Crystal record: TiAgIn (C2/m)

The starting structure is a calculated one from the Alexandria database (agm003149635).

How was it computed?
Structure relaxed by r2SCAN in our DFT code. Also run on that structure: the hybrid HSE06 (our DFT code). Relaxed separately: PBEsol (our DFT code) and the machine-learned potential PET-OMat-S.

Computing times, on virtual CPUs of a shared AMD EPYC server
Method | k-points | One run
r2SCAN (our DFT code) | 11×7×11 | 2.4 min on 2 CPUs
r2SCAN (VASP) | 11×7×11 | not given
PBEsol (our DFT code) | 11×7×11 | 58 s on 2 CPUs
r2SCAN (our DFT code, second run) | 11×7×11 | 97 s on 2 CPUs
HSE06 (our DFT code) | 10×7×10 | 86 s on 16 CPUs
HSE12 (our DFT code) | 10×7×10 | 1.8 min on 16 CPUs
PET-OMat-S | n/a | under 1 s on 1 CPU
PBEsol+DMFT (w2dynamics) | 12×8×12 | not given
One run is the wall time to compute the 6-atom cell from scratch, at fixed geometry with those k-points, plus any analysis of its bands, orbitals and charges, which differs between methods. DMFT's k-points and times are for primitive cells, which can have fewer atoms, and one run covers its bands and all the iterations of its loop.

r2SCAN tends to overstate a metal's moments. HSE06 tends to make a metal's bands too wide and its moments too large, so a GGA is often nearer to measurement. The density of states is a broadened average over interpolated bands, and can be 20% or more from the value at the Fermi level itself. The spins were started parallel, and another order may lie lower.

What does the calculation predict?
Property | Method and value
Formation energy (eV/atom) | r2SCAN gives −0.124, PBEsol gives −0.095, PET-OMat-S gives −0.060
Spin moment per atom (μB) | r2SCAN gives 0.36, HSE06 gives 0.40, PBEsol gives 0.11
Volume per atom (Å³) | r2SCAN gives 18.75, PBEsol gives 18.02, PET-OMat-S gives 19.00
Bulk modulus (GPa) | PBEsol gives 107, PET-OMat-S gives 86
Density of states at E_F (states/eV per atom) | r2SCAN gives 0.45, HSE06 gives 0.35, PBEsol gives 0.77
Shear modulus (GPa) | PBEsol gives 42, PET-OMat-S gives 33
Debye temperature from elasticity (K) | PBEsol gives 285, PET-OMat-S gives 255
Highest phonon at Γ (cm⁻¹) | PBEsol gives 237, PET-OMat-S gives 217

It has no band gap in r2SCAN, and the states at the Fermi level are mainly Ti d. It has none in HSE06 or HSE12 either. Dynamical mean-field theory (PBEsol+DMFT in w2dynamics; U = 3.7 eV and J = 0.57 eV on Ti d) describes the paramagnet at 600 K. Such results depend on U and J. The paramagnet is a metal whose quasiparticles are damped, so its mass enhancement is rough. It has a mass enhancement of 1.6 and no large unscreened d moment.

What is known of its stability?
At 0 K, PBEsol finds no imaginary vibration at the zone centre.

Where are the atoms?
The crystal is monoclinic, C2/m (No. 12), with a = 15.235 Å, b = 2.979 Å, c = 5.218 Å, β = 108.2°. Its sites are Ti 4i (0.0804, 0, 0.427); Ag 4i (0.2518, 0, 0.267); In 4i (0.4109, 0, 0.076).